Orthorhombic TaTi2Cr4Mo from first principles

TaTi2Cr4Mo was built from TaNb2W4Mo (Pmmm; itself made from TaW3 by substitution) by replacing W by Cr, then replacing Nb by Ti.

Structure relaxed by r2SCAN in our DFT code. Relaxed separately: the hybrid HSE06 (our DFT code) and PBEsol (our DFT code).

Computing times, on virtual CPUs of a shared AMD EPYC server
Method | k-points | One run
r2SCAN (our DFT code) | 9×9×6 | 73 s on 1 CPU
PBEsol (our DFT code) | 9×9×6 | 54 s on 1 CPU
LAK (VASP) | 9×9×6 | not given
HSE06 (our DFT code) | 7×7×5 | 62 s on 4 CPUs
One run is the wall time to compute the 8-atom cell from scratch, at fixed geometry with those k-points, plus any analysis of its bands, orbitals and charges, which differs between methods.

r2SCAN: This metal's shear constants change too much with the k-mesh or smearing to give. The properties listed below are for a state with no moment on Cr. HSE06 tends to make a metal's bands too wide and its moments too large, so a GGA is often nearer to measurement. The density of states is a broadened average over interpolated bands, and can be 20% or more from the value at the Fermi level itself.

Property | r2SCAN | HSE06 | PBEsol
Formation energy (eV/atom) | 0.259 | 0.682 | 0.098
Volume per atom (Å³) | 13.83 | 13.74 | 13.52
Bulk modulus (GPa) | 204 | n/a | 211
Density of states at E_F (states/eV per atom) | 1.08 | 0.74 | 1.14
Shear modulus (GPa) | n/a | n/a | 53

It has no band gap in r2SCAN, and the states at the Fermi level are mainly Cr d and Ti d. It has none in HSE06 either.

At 0 K, PBEsol finds no imaginary vibration at the zone centre, though HSE06 finds it unstable against strain. In r2SCAN it is unstable against its elements.

The crystal is orthorhombic (Pmmm). Its primitive cell in JSON:
{"lattice_angstrom": [[4.4118, 0.0, 0.0], [0.0, 4.1187, 0.0], [0.0, 0.0, 6.0899]], "species": ["Ti", "Ti", "Mo", "Ta", "Cr", "Cr", "Cr", "Cr"], "fractional": [[0.0, 0.5, 0.7554], [0.0, 0.5, 0.2446], [0.0, 0.0, 0.0], [0.5, 0.5, 0.5], [0.5, 0.0, 0.2402], [0.5, 0.0, 0.7598], [0.0, 0.0, 0.5], [0.5, 0.5, 0.0]]}